Relaxed structures: SnHfSi2O8

In SnHfSi2O8, every Sn atom was replaced by Zr, W or Pb. Each began in the structure of SnHfSi2O8, and the atoms and the lattice relaxed within its symmetry.

SnHfSi2O8 (Imm2), unstable to distortion according to a learned potential, relaxed in PBEsol (GPAW):
{"group": "Imm2", "cell": {"a": 6.359, "b": 6.437, "c": 5.958}, "sites": [["Hf", "2b", 0, 0.5, 0.2549], ["O", "4c", 0.1867, 0.5, 0.9697], ["O", "4c", 0.1938, 0.5, 0.5321], ["O", "4d", 0, 0.1879, 0.2168], ["O", "4d", 0, 0.191, 0.7759], ["Si", "2a", 0, 0, 0.0047], ["Si", "2b", 0, 0.5, 0.7548], ["Sn", "2a", 0, 0, 0.4966]]}

ZrHfSi2O8 (Imm2), unstable to distortion according to a learned potential, relaxed in r2SCAN (VASP):
{"group": "Imm2", "cell": {"a": 6.375, "b": 6.415, "c": 5.999}, "sites": [["Hf", "2b", 0, 0.5, 0.2489], ["O", "4c", 0.1881, 0, 0.7876], ["O", "4c", 0.1913, 0, 0.2161], ["O", "4d", 0, 0.3105, 0.9691], ["O", "4d", 0, 0.3134, 0.5351], ["Si", "2a", 0, 0, 0.9937], ["Si", "2b", 0, 0.5, 0.7432], ["Zr", "2a", 0, 0, 0.4982]]}

ZrHfSi2O8 (Imm2), unstable to distortion according to a learned potential, relaxed in PBEsol (GPAW):
{"group": "Imm2", "cell": {"a": 6.4, "b": 6.411, "c": 6.013}, "sites": [["Hf", "2b", 0, 0.5, 0.2488], ["O", "4c", 0.1875, 0, 0.7851], ["O", "4c", 0.1915, 0, 0.2182], ["O", "4d", 0, 0.3088, 0.9696], ["O", "4d", 0, 0.3119, 0.5351], ["Si", "2a", 0, 0, 0.9936], ["Si", "2b", 0, 0.5, 0.7439], ["Zr", "2a", 0, 0, 0.4978]]}

WHfSi2O8 (Imm2), unstable to distortion according to a learned potential, relaxed in PBEsol (GPAW):
{"group": "Imm2", "cell": {"a": 6.249, "b": 6.254, "c": 6.044}, "sites": [["Hf", "2b", 0, 0.5, 0.23], ["O", "4c", 0.1853, 0, 0.7857], ["O", "4c", 0.1908, 0, 0.2285], ["O", "4d", 0, 0.3026, 0.9645], ["O", "4d", 0, 0.304, 0.532], ["Si", "2a", 0, 0, 0.9971], ["Si", "2b", 0, 0.5, 0.7467], ["W", "2a", 0, 0, 0.505]]}

PbHfSi2O8 (Imm2), unstable to distortion according to a learned potential, relaxed in PBEsol (GPAW):
{"group": "Imm2", "cell": {"a": 6.46, "b": 6.478, "c": 6.06}, "sites": [["Hf", "2b", 0, 0.5, 0.2438], ["O", "4c", 0.1904, 0, 0.7937], ["O", "4c", 0.1929, 0, 0.2149], ["O", "4d", 0, 0.3105, 0.967], ["O", "4d", 0, 0.3199, 0.5301], ["Pb", "2a", 0, 0, 0.503], ["Si", "2a", 0, 0, 0.9966], ["Si", "2b", 0, 0.5, 0.7451]]}
